Relaxed structures: Pd3Nb2S8

In Pd3Nb2S8, every Pd atom was replaced by Ni, Cu or Pt. Each began in the structure of Pd3Nb2S8, and the atoms and the lattice relaxed within its symmetry.

Pd3Nb2S8 (P-3m1), relaxed in r2SCAN+rVV10 (our DFT code):
{"group": "P-3m1", "cell": {"a": 7.214, "c": 6.888}, "sites": [["Nb", "2d", "1/3", "2/3", 0.315], ["Pd", "3e", 0, 0.5, 0], ["S", "2d", "1/3", "2/3", 0.6338], ["S", "6i", 0.1669, 0.3338, 0.1684]]}

Pd3Nb2S8 (P-3m1), relaxed in SCAN+rVV10 (VASP):
{"group": "P-3m1", "cell": {"a": 7.215, "c": 6.912}, "sites": [["Nb", "2d", "1/3", "2/3", 0.3116], ["Pd", "3e", 0, 0.5, 0], ["S", "2d", "1/3", "2/3", 0.6286], ["S", "6i", 0.1674, 0.3348, 0.1652]]}

Ni3Nb2S8 (P-3m1), spin-polarized, not the ground state, relaxed in rVV10 (our DFT code):
{"group": "P-3m1", "cell": {"a": 7.186, "c": 5.844}, "sites": [["Nb", "2d", "1/3", "2/3", 0.3646], ["Ni", "3e", 0, 0.5, 0], ["S", "2d", "1/3", "2/3", 0.7663], ["S", "6i", 0.1637, 0.3273, 0.2122]]}

Ni3Nb2S8 (P-3m1), spin-polarized, not the ground state, relaxed in r2SCAN+rVV10 (our DFT code):
{"group": "P-3m1", "cell": {"a": 7.163, "c": 5.836}, "sites": [["Nb", "2d", "1/3", "2/3", 0.373], ["Ni", "3e", 0, 0.5, 0], ["S", "2d", "1/3", "2/3", 0.7767], ["S", "6i", 0.1655, 0.331, 0.2222]]}

Cu3Nb2S8 (P-3m1), spin-polarized, relaxed in rVV10 (our DFT code):
{"group": "P-3m1", "cell": {"a": 7.393, "c": 6.176}, "sites": [["Cu", "3e", 0, 0.5, 0], ["Nb", "2d", "1/3", "2/3", 0.3385], ["S", "2d", "1/3", "2/3", 0.705], ["S", "6i", 0.1669, 0.3338, 0.1949]]}

Cu3Nb2S8 (P-3m1), spin-polarized, relaxed in r2SCAN+rVV10 (our DFT code):
{"group": "P-3m1", "cell": {"a": 7.282, "c": 6.095}, "sites": [["Cu", "3e", 0, 0.5, 0], ["Nb", "2d", "1/3", "2/3", 0.3464], ["S", "2d", "1/3", "2/3", 0.7152], ["S", "6i", 0.1675, 0.3351, 0.1963]]}

Pt3Nb2S8 (P-3m1), relaxed in rVV10 (our DFT code):
{"group": "P-3m1", "cell": {"a": 7.354, "c": 7.093}, "sites": [["Nb", "2d", "1/3", "2/3", 0.3033], ["Pt", "3e", 0, 0.5, 0], ["S", "2d", "1/3", "2/3", 0.6134], ["S", "6i", 0.1668, 0.3336, 0.1625]]}

Pt3Nb2S8 (P-3m1), relaxed in r2SCAN+rVV10 (our DFT code):
{"group": "P-3m1", "cell": {"a": 7.225, "c": 7.105}, "sites": [["Nb", "2d", "1/3", "2/3", 0.3024], ["Pt", "3e", 0, 0.5, 0], ["S", "2d", "1/3", "2/3", 0.6094], ["S", "6i", 0.1669, 0.3338, 0.1593]]}

Pt3Nb2S8 (P-3m1), relaxed in SCAN+rVV10 (VASP):
{"group": "P-3m1", "cell": {"a": 7.198, "c": 7.189}, "sites": [["Nb", "2d", "1/3", "2/3", 0.2969], ["Pt", "3e", 0, 0.5, 0], ["S", "2d", "1/3", "2/3", 0.5995], ["S", "6i", 0.1672, 0.3344, 0.1542]]}

Cu3Nb2S8 (P-3m1), held on the lattice of Pd3Nb2S8, spin-polarized, relaxed in r2SCAN+D3(BJ) (our DFT code):
{"group": "P-3m1", "cell": {"a": 7.206, "c": 6.899}, "sites": [["Cu", "3e", 0, 0.5, 0], ["Nb", "2d", "1/3", "2/3", 0.3172], ["S", "2d", "1/3", "2/3", 0.64], ["S", "6i", 0.1679, 0.3359, 0.1712]]}

Cu3Nb2S8 (P-3m1), held on the lattice of Pd3Nb2S8, spin-polarized, relaxed in rVV10 (our DFT code):
{"group": "P-3m1", "cell": {"a": 7.326, "c": 6.917}, "sites": [["Cu", "3e", 0, 0.5, 0], ["Nb", "2d", "1/3", "2/3", 0.3134], ["S", "2d", "1/3", "2/3", 0.6382], ["S", "6i", 0.1673, 0.3347, 0.1717]]}

Cu3Nb2S8 (P-3m1), held on the lattice of Pd3Nb2S8, spin-polarized, relaxed in r2SCAN+rVV10 (our DFT code):
{"group": "P-3m1", "cell": {"a": 7.215, "c": 6.888}, "sites": [["Cu", "3e", 0, 0.5, 0], ["Nb", "2d", "1/3", "2/3", 0.3176], ["S", "2d", "1/3", "2/3", 0.6415], ["S", "6i", 0.168, 0.3361, 0.1713]]}
